Relaxed structures: PtSi2

In PtSi2, every Pt atom was replaced by Ni, Pd or Ir. Each began in the structure of PtSi2, and the atoms and the lattice relaxed within its symmetry.

PtSi2 (Pnnm), relaxed in r2SCAN+rVV10 (our DFT code):
{"group": "Pnnm", "cell": {"a": 5.627, "b": 6.034, "c": 2.802}, "sites": [["Pt", "2a", 0, 0, 0], ["Si", "4g", 0.1625, 0.3776, 0]]}

PtSi2 (Pnnm), relaxed in TM (VASP):
{"group": "Pnnm", "cell": {"a": 5.648, "b": 6.006, "c": 2.756}, "sites": [["Pt", "2a", 0, 0, 0], ["Si", "4g", 0.161, 0.3773, 0]]}

PtSi2 (Pnnm), relaxed in optB88-vdW (CP2K):
{"group": "Pnnm", "cell": {"a": 5.624, "b": 6.088, "c": 2.898}, "sites": [["Pt", "2a", 0, 0, 0], ["Si", "4g", 0.1632, 0.3771, 0]]}

NiSi2 (Pnnm), relaxed in r2SCAN+rVV10 (our DFT code):
{"group": "Pnnm", "cell": {"a": 5.529, "b": 5.59, "c": 2.597}, "sites": [["Ni", "2a", 0, 0, 0], ["Si", "4g", 0.1782, 0.3798, 0]]}

NiSi2 (Pnnm), relaxed in TM (VASP):
{"group": "Pnnm", "cell": {"a": 5.524, "b": 5.543, "c": 2.572}, "sites": [["Ni", "2a", 0, 0, 0], ["Si", "4g", 0.1206, 0.6776, 0.5]]}

NiSi2 (Pnnm), relaxed in HSE06 (our DFT code):
{"group": "Pnnm", "cell": {"a": 5.524, "b": 5.542, "c": 2.609}, "sites": [["Ni", "2a", 0, 0, 0], ["Si", "4g", 0.118, 0.6802, 0.5]]}

PdSi2 (Pnnm), relaxed in r2SCAN+rVV10 (our DFT code):
{"group": "Pnnm", "cell": {"a": 5.757, "b": 5.947, "c": 2.754}, "sites": [["Pd", "2a", 0, 0, 0], ["Si", "4g", 0.1657, 0.3832, 0]]}

PdSi2 (Pnnm), relaxed in TM (VASP):
{"group": "Pnnm", "cell": {"a": 5.781, "b": 5.89, "c": 2.719}, "sites": [["Pd", "2a", 0, 0, 0], ["Si", "4g", 0.1651, 0.3832, 0]]}

IrSi2 (Pnnm), relaxed in r2SCAN+rVV10 (our DFT code):
{"group": "Pnnm", "cell": {"a": 5.707, "b": 5.78, "c": 2.815}, "sites": [["Ir", "2a", 0, 0, 0], ["Si", "4g", 0.1759, 0.386, 0]]}

IrSi2 (Pnnm), relaxed in TM (VASP):
{"group": "Pnnm", "cell": {"a": 5.721, "b": 5.743, "c": 2.782}, "sites": [["Ir", "2a", 0, 0, 0], ["Si", "4g", 0.1131, 0.675, 0.5]]}

IrSi2 (Pnnm), relaxed in optB88-vdW (CP2K):
{"group": "Pnnm", "cell": {"a": 5.715, "b": 5.855, "c": 2.854}, "sites": [["Ir", "2a", 0, 0, 0], ["Si", "4g", 0.1746, 0.3847, 0]]}

NiSi2 (Pnnm), held on the lattice of PtSi2, relaxed in r2SCAN (our DFT code):
{"group": "Pnnm", "cell": {"a": 5.629, "b": 6.045, "c": 2.816}, "sites": [["Ni", "2a", 0, 0, 0], ["Si", "4g", 0.1819, 0.3841, 0]]}

NiSi2 (Pnnm), held on the lattice of PtSi2, relaxed in PBEsol (our DFT code):
{"group": "Pnnm", "cell": {"a": 5.634, "b": 6.016, "c": 2.787}, "sites": [["Ni", "2a", 0, 0, 0], ["Si", "4g", 0.1811, 0.3789, 0]]}

NiSi2 (Pnnm), held on the lattice of PtSi2, relaxed in r2SCAN+rVV10 (our DFT code):
{"group": "Pnnm", "cell": {"a": 5.627, "b": 6.032, "c": 2.803}, "sites": [["Ni", "2a", 0, 0, 0], ["Si", "4g", 0.1815, 0.3832, 0]]}

NiSi2 (Pnnm), held on the lattice of PtSi2, relaxed in TM (VASP):
{"group": "Pnnm", "cell": {"a": 5.648, "b": 6.006, "c": 2.756}, "sites": [["Ni", "2a", 0, 0, 0], ["Si", "4g", 0.1785, 0.3786, 0]]}

NiSi2 (Pnnm), held on the lattice of PtSi2, relaxed in HSE06 (our DFT code):
{"group": "Pnnm", "cell": {"a": 5.624, "b": 6.022, "c": 2.794}, "sites": [["Ni", "2a", 0, 0, 0], ["Si", "4g", 0.1815, 0.3842, 0]]}
